BaZn2GeAs (I4mm)

BaZn2GeAs was built from BaZn2GeSi (I4mm) by replacing Si by As.

How was it computed?
The DFT code relaxed the cell in PBEsol, with the DFT code's soft PAW datasets, plane waves to 420 eV, Gaussian smearing of 0.1 eV. A copy was also relaxed with the hybrid HSE06.

Computing times, on virtual CPUs of a shared Intel Xeon server
Method | k-points | One run
PBEsol | 9×9×9 | 83 s on 1 CPU
HSE06 | 7×7×7 | 2.1 min on 4 CPUs
One run is the wall time to compute the 5-atom cell from scratch, at fixed geometry with those k-points, plus any analysis of its bands, orbitals and charges, which differs between methods.

A machine-learned potential finds that this structure, once disturbed, distorts and gains at least 16 meV per atom. The plasma energy is the unscreened one, from the bands' slopes on the Fermi surface, which was sampled on a fine grid of its own, and not on the k-mesh. It is not the plasmon's energy, which is shifted by transitions between bands. Among metals that have been measured, Drude fits to optical data mostly come within 10% of such values for simple and noble metals. They are up to about 40% lower for transition metals and their compounds, and lower still for strongly correlated ones. The mean over directions is a root mean square, and can be far from the value in any one direction: here the values in the basal plane and along c differ by a factor of up to 1.7. The product ρλ of resistivity and mean free path follows from the Fermi surface alone, which was sampled on a fine grid of its own, and not on the k-mesh. It assumes one mean free path λ for all electrons, and gives neither ρ nor λ by itself. The smaller it is, the less resistivity a thin film's or wire's surfaces add. As a guide to real films it is rough: among metals that have been measured, fits to resistivity against thickness match it for some, and are larger for most, at times tenfold. The mean over directions is a harmonic one, and can be far from the value in any one direction: here the values in the basal plane and along c differ by a factor of up to 2.2. HSE06 tends to make a metal's bands too wide and its moments too large, so a GGA is often nearer to measurement.

Where are the atoms?
Tetragonal, I4mm (No. 107), with a = 4.275 Å, c = 11.780 Å
As 2a (0, 0, 0.3761)
Zn 4b (0, 1/2, 0.2463)
Ge 2a (0, 0, 0.6306)
Ba 2a (0, 0, 0.0007)

What is known of its stability?
At 0 K, PBEsol finds a vibration that is very soft or unstable.

What does the calculation predict?
Property | PBEsol | HSE06
Formation energy (eV/atom) | −0.476 | −0.506
Volume per atom (Å³) | 21.53 | 22.64
Drude plasma energy (mean over directions), in eV | 3.91 | n/a
Resistivity times mean free path, ρλ (mean over directions), in 10⁻¹⁶ Ω m² | 21.6 | n/a

It has no band gap in PBEsol. It has none in HSE06 either. r2SCAN in a DFT program has no result, as it relaxes the crystal to another structure.